Computed properties of Cd2Zn3 (P-3m1)

This crystal was derived from Au2Zn3 (P-3m1) by replacing Au by Cd.

Method
We optimised the atoms and lattice with plane-wave r2SCAN in our DFT code, keeping the symmetry. For comparison we relaxed it with the hybrid HSE06 (our DFT code) and PBEsol (our DFT code).

Computing times, on virtual CPUs of a shared AMD EPYC server
Method | k-points | One run
r2SCAN (our DFT code) | 10×10×7 | 32 s on 1 CPU
r2SCAN (VASP) | 10×10×7 | not given
PBEsol (our DFT code) | 10×10×7 | 27 s on 1 CPU
r2SCAN+SOC (our DFT code) | 10×10×7 | 68 s on 1 CPU
HSE06 (our DFT code) | 8×8×6 | 39 s on 4 CPUs
One run is the wall time to compute the 5-atom cell from scratch, at fixed geometry with those k-points, plus any analysis of its bands, orbitals and charges, which differs between methods.

A machine-learned potential finds that this structure, once disturbed, distorts and gains at least 64 meV per atom. HSE06 tends to make a metal's bands too wide and its moments too large, so a GGA is often nearer to measurement. The density of states is a broadened average over interpolated bands, and can be 20% or more from the value at the Fermi level itself.

Structure
data_Cd2Zn3
_symmetry_space_group_name_H-M 'P-3m1'
_symmetry_Int_Tables_number 164
_cell_length_a 4.523
_cell_length_b 4.523
_cell_length_c 5.4
_cell_angle_alpha 90
_cell_angle_beta 90
_cell_angle_gamma 120
loop_
_atom_site_label
_atom_site_fract_x
_atom_site_fract_y
_atom_site_fract_z
Zn1 0 0 0
Zn2 0.6667 0.3333 0.3684
Cd1 0.3333 0.6667 0.1514

Properties
Formation energy (eV/atom): r2SCAN gives 0.174, HSE06 gives 0.147, PBEsol gives 0.179
Volume per atom (Å³): r2SCAN gives 19.14, HSE06 gives 19.96, PBEsol gives 18.72
Density of states at E_F (states/eV per atom): r2SCAN gives 0.21, HSE06 gives 0.20, PBEsol gives 0.23
Highest phonon at Γ (cm⁻¹): HSE06 gives 190, PBEsol gives 203

It has no band gap in r2SCAN, and the states at the Fermi level are mainly Zn p and Zn s. It has none in HSE06 either. Local-orbital PBEsol in the program SIESTA disagrees on the formation energy, giving 0.324 eV/atom.

Stability
At 0 K, PBEsol finds it unstable against strain. In r2SCAN it is unstable against its elements.